Computed properties of VNi (P2/m)

VNi was derived from NbRh (P2/m) by replacing Nb by V, then replacing Rh by Ni.

We optimised the atoms and lattice with plane-wave r2SCAN, keeping the symmetry. For comparison we relaxed it with the hybrid HSE06, PBEsol and the machine-learned potential SevenNet-l3i5.

Computing times, on virtual CPUs of a shared AMD EPYC server
Method | k-points | One run
r2SCAN | 8×13×5 | 54 s on 1 CPU
PBEsol | 8×13×5 | 36 s on 1 CPU
r2SCAN+rVV10 | 8×13×5 | 29 s on 1 CPU
HSE06 | 7×11×4 | 63 s on 2 CPUs
SevenNet-l3i5 | n/a | under 1 s on 1 CPU
One run is the wall time to compute the 6-atom cell from scratch, at fixed geometry with those k-points, plus any analysis of its bands, orbitals and charges, which differs between methods.

The properties listed below are for a state with no moment on Ni. HSE06 tends to make a metal's bands too wide and its moments too large, so a GGA is often nearer to measurement. The density of states is a broadened average over interpolated bands, and can be 20% or more from the value at the Fermi level itself.

data_VNi
_symmetry_space_group_name_H-M 'P2/m'
_symmetry_Int_Tables_number 10
_cell_length_a 4.49
_cell_length_b 2.494
_cell_length_c 6.347
_cell_angle_alpha 90
_cell_angle_beta 101.72
_cell_angle_gamma 90
loop_
_atom_site_label
_atom_site_fract_x
_atom_site_fract_y
_atom_site_fract_z
V1 0 0 0
V2 0.233 0 0.6697
Ni1 0.5 0.5 0
Ni2 0.2784 0.5 0.3338

Method | Formation energy (eV/atom) | Volume per atom (Å³) | Bulk modulus (GPa) | Density of states within 0.4 eV of E_F (states/eV per atom)
r2SCAN | −0.166 | 11.60 | n/a | 0.99
HSE06 | −0.091 | 11.50 | n/a | 0.59
PBEsol | −0.197 | 11.45 | 227 | 1.04
SevenNet-l3i5 | −0.161 | 11.81 | 217 | n/a

It has no band gap in r2SCAN, and the states at the Fermi level are mainly V d and Ni d. It has none in HSE06 either.

At 0 K, r2SCAN finds no imaginary vibration at the zone centre, though HSE06 finds it unstable against strain.